Crystal record: BiTeF (P63mc)

This crystal was derived from BiTeCl (P63mc) by replacing Cl by F.

VASP relaxed the cell in PBE+D3(BJ), with PBE PAW potentials (F, Te, Bi_d), a 520 eV cutoff, Gaussian smearing of 0.02 eV. That geometry also served for G0W0@PBE (VASP). A copy was also relaxed with the machine-learned potential PET-MAD-S 1.6+D3(BJ).

Computing times, on virtual CPUs of a shared server
Method | k-points | One run
PBE+D3(BJ) (VASP) | 7×7×2 | not given
r2SCAN (VASP) | 7×7×2 | not given
HSE06 (PySCF) | 4×4×1 | 34 min on 1 CPU
G0W0@PBE (VASP) | 3×3×1 | not given
PET-MAD-S 1.6+D3(BJ) | n/a | under 1 s on 1 CPU
One run is the wall time to compute the 6-atom cell from scratch, at fixed geometry with those k-points, plus any analysis of its bands, orbitals and charges, which differs between methods.

The G0W0@PBE k-mesh misses a band edge, which was reached by a step of 0.20 eV along the PBE+D3(BJ) bands. Spin-orbit coupling is left out of the properties listed below, though the crystal holds Bi and Te.

The crystal is hexagonal (P63mc). Its primitive cell in extended XYZ format, in Å:
6
Lattice="4.1532 0 0 -2.0766 3.5968 0 0 0 10.721" pbc="T T T"
F 0 0 0.3
F 0 0 5.661
Te 2.077 1.199 2.995
Te 0 2.398 8.355
Bi 0 2.398 1.188
Bi 2.077 1.199 6.548

At 0 K, PBE+D3(BJ) finds a vibration that is very soft or unstable, though PBE+D3(BJ) in the program Quantum ESPRESSO finds no imaginary vibration at the zone centre.

Property | PBE+D3(BJ) | G0W0@PBE | PET-MAD-S 1.6+D3(BJ)
Band gap (eV) | 0.99 | 1.38 | n/a
Formation energy (eV/atom) | −1.122 | n/a | −1.228
Volume per atom (Å³) | 26.69 | n/a | 27.07
Mean static permittivity | 31.5 | n/a | n/a

In PBE+D3(BJ) the gap is indirect; the valence edge is mainly Te p; the conduction edge is mainly Bi p.